Y4Ni9Ga5 (R-3m)

The starting structure is that of Y4Rh9Si5 (R-3m), with Rh replaced by Ni, and Si replaced by Ga.

VASP relaxed the atoms and the lattice in PBE, with PBE PAW potentials (Ni_pv, Ga_d, Y_sv), a 520 eV cutoff, Gaussian smearing of 0.1 eV and 6×6×6 k-points along the computed cell's own vectors. The spins are collinear and spin–orbit coupling is left out, so no moment has an orbital part. An atom's moment is the part within a sphere round it, so the atoms' moments needn't add up to the cell's.

Computing times, on virtual CPUs of a shared Intel Xeon server
Method | k-points | Work | Runs | Total CPU time
PBE (VASP) | 6×6×6 | 1 cell of 18 atoms, relaxed | 4 | 7.8 h
A total includes any relaxation, mostly from another method's geometry, and further runs for band edges, spin states, other properties or references, whose cells and meshes can differ.

The PBE formation energy is against the pure elements, each relaxed by the same method, and has no fitted corrections. In a test on known compounds, such values lay typically 0.05 eV per atom from measured enthalpies, and over 0.18 in one case of ten. It doesn't show whether the crystal is stable against other compounds.

The crystal is trigonal (R-3m). Its 18-atom cell in POSCAR format:
Y4Ni9Ga5
1.0
2.6014 4.5058 0
-2.6014 4.5058 0
0 -3.0039 11.7878
Ni Ga Y
9 5 4
Direct
0.8945 0.3872 0.6688
0.6128 0.6128 0.3312
0.5 0 0
0.6128 0.1055 0.3312
0 0.5 0
0.3872 0.3872 0.6688
0.5 0.5 0
0.1055 0.6128 0.3312
0.3872 0.8945 0.6688
0.7222 0.7222 0.1665
0.5 0.5 0.5
0.6108 0.6108 0.8325
0.2778 0.2778 0.8335
0.3892 0.3892 0.1675
0.0485 0.0485 0.1454
0.1456 0.1456 0.4369
0.8544 0.8544 0.5631
0.9515 0.9515 0.8546

Spin moments in μB, in the same order of atoms:
PBE: 0.00 0.00 0.00 0.00 0.00 0.00 0.00 0.00 0.00 0.00 0.00 0.00 0.00 0.00 0.00 0.00 0.00 0.00

Net spin moment of the 18-atom cell: PBE gives 0.00 μB
Formation energy: PBE gives −0.571 eV/atom
Volume: PBE gives 15.35 Å³ per atom

In PBE the state given has no atom with a moment of 0.1 μB or more, and no gap or one of under 0.1 eV. Its spins started with sizes of 1.5 μB on Ni. The crystal was first relaxed from a start with parallel spins, and two other patterns of signs were then tried at that geometry. Both ended with much the same moments as the first. An order that wasn't tried may lie lower. The relaxation kept the symmetry of the atoms and their starting spins. Any distortions of under 0.02 Å were then averaged out.